Relaxed structures: Li2CuSn2

Films of Li2CuSn2 were cut with (001) or (101) faces. Each has the bulk's composition, and bare surfaces. The in-plane lattice was held at the bulk's, and all atoms relaxed.

Li2CuSn2 (I41/amd), relaxed in r2SCAN:
{"group": "I4_1/amd", "origin": 2, "cell": {"a": 4.421, "c": 19.271}, "sites": [["Cu", "4b", 0, 0.25, 0.375], ["Li", "8e", 0, 0.25, 0.201], ["Sn", "8e", 0, 0.25, 0.0516]]}

Li2CuSn2 (I41/amd), relaxed in PBEsol:
{"group": "I4_1/amd", "origin": 2, "cell": {"a": 4.392, "c": 19.126}, "sites": [["Cu", "4b", 0, 0.25, 0.375], ["Li", "8e", 0, 0.25, 0.202], ["Sn", "8e", 0, 0.25, 0.0525]]}

Li2CuSn2 (I41/amd), relaxed in r2SCAN+SOC:
{"group": "I4_1/amd", "origin": 2, "cell": {"a": 4.421, "c": 19.262}, "sites": [["Cu", "4a", 0, 0.25, 0.875], ["Li", "8e", 0, 0.25, 0.049], ["Sn", "8e", 0, 0.25, 0.1984]]}

The (001) surface of Li2CuSn2 (I41/amd), 9.6 Å film, relaxed in r2SCAN:
10
Lattice="4.4214 0 0 0 4.4214 0 0 0 20.7252" pbc="T T F"
Li 2.211 0 6.327
Sn 0 2.211 6.693
Cu 0 0 7.966
Sn 2.211 0 9.266
Li 0 2.211 9.511
Li 0 0 11.214
Sn 2.211 2.211 11.459
Cu 0 2.211 12.759
Sn 0 0 14.032
Li 2.211 2.211 14.398

The (001) surface of Li2CuSn2 (I41/amd), 9.6 Å film, relaxed in PBEsol:
10
Lattice="4.3921 0 0 0 4.3921 0 0 0 20.7252" pbc="T T F"
Li 2.196 0 6.349
Sn 0 2.196 6.71
Cu 0 0 7.979
Sn 2.196 0 9.263
Li 0 2.196 9.523
Li 0 0 11.203
Sn 2.196 2.196 11.462
Cu 0 2.196 12.746
Sn 0 0 14.015
Li 2.196 2.196 14.376

The (001) surface of Li2CuSn2 (I41/amd), 9.6 Å film, relaxed in r2SCAN+SOC:
10
Lattice="4.4205 0 0 0 4.4205 0 0 0 20.7252" pbc="T T F"
Li 2.21 0 6.333
Sn 0 2.21 6.694
Cu 0 0 7.968
Sn 2.21 0 9.269
Li 0 2.21 9.511
Li 0 0 11.214
Sn 2.21 2.21 11.456
Cu 0 2.21 12.757
Sn 0 0 14.032
Li 2.21 2.21 14.392

The (101) surface of Li2CuSn2 (I41/amd), 8.6 Å film, relaxed in r2SCAN:
20
Lattice="4.4214 0 0 -2.2107 9.886 0 0 0 21.1501" pbc="T T F"
Li 2.211 2.736 6.735
Cu 0 4.361 7.103
Sn 2.211 5.524 7.151
Li 0 7.382 7.456
Sn 2.211 0.366 8.167
Sn 0 2.268 8.644
Li 0 5.117 9.435
Sn 2.211 7.039 9.658
Cu 0 8.424 9.971
Li 2.211 9.831 10.398
Li 2.211 1.779 10.752
Cu 0 3.186 11.179
Sn 2.211 4.571 11.492
Li 0 6.493 11.715
Sn 0 9.342 12.506
Sn 0 1.358 12.983
Li 0 4.228 13.694
Sn 2.211 6.086 13.999
Cu 0 7.249 14.048
Li 2.211 8.874 14.415

The (101) surface of Li2CuSn2 (I41/amd), 8.6 Å film, relaxed in PBEsol:
20
Lattice="4.3921 0 0 -2.1961 9.8118 0 0 0 21.1501" pbc="T T F"
Li 2.196 2.713 6.747
Cu 0 4.324 7.105
Sn 2.196 5.487 7.18
Li 0 7.317 7.487
Sn 2.196 0.343 8.167
Sn 0 2.261 8.652
Li 0 5.099 9.433
Sn 2.196 7.007 9.682
Cu 0 8.367 9.993
Li 2.196 9.779 10.41
Li 2.196 1.744 10.74
Cu 0 3.156 11.158
Sn 2.196 4.516 11.468
Li 0 6.424 11.717
Sn 0 9.262 12.499
Sn 0 1.368 12.983
Li 0 4.206 13.663
Sn 2.196 6.035 13.97
Cu 0 7.199 14.045
Li 2.196 8.81 14.403

The (101) surface of Li2CuSn2 (I41/amd), 8.6 Å film, relaxed in r2SCAN+SOC:
20
Lattice="4.4205 0 0 -2.2102 9.8814 0 0 0 21.1501" pbc="T T F"
Li 2.21 2.738 6.738
Cu 0 4.361 7.104
Sn 2.21 5.526 7.15
Li 0 7.381 7.455
Sn 2.21 0.367 8.168
Sn 0 2.267 8.643
Li 0 5.115 9.435
Sn 2.21 7.035 9.659
Cu 0 8.422 9.972
Li 2.21 9.827 10.398
Li 2.21 1.777 10.752
Cu 0 3.183 11.178
Sn 2.21 4.569 11.491
Li 0 6.489 11.715
Sn 0 9.338 12.508
Sn 0 1.356 12.983
Li 0 4.223 13.695
Sn 2.21 6.078 14
Cu 0 7.243 14.047
Li 2.21 8.867 14.412
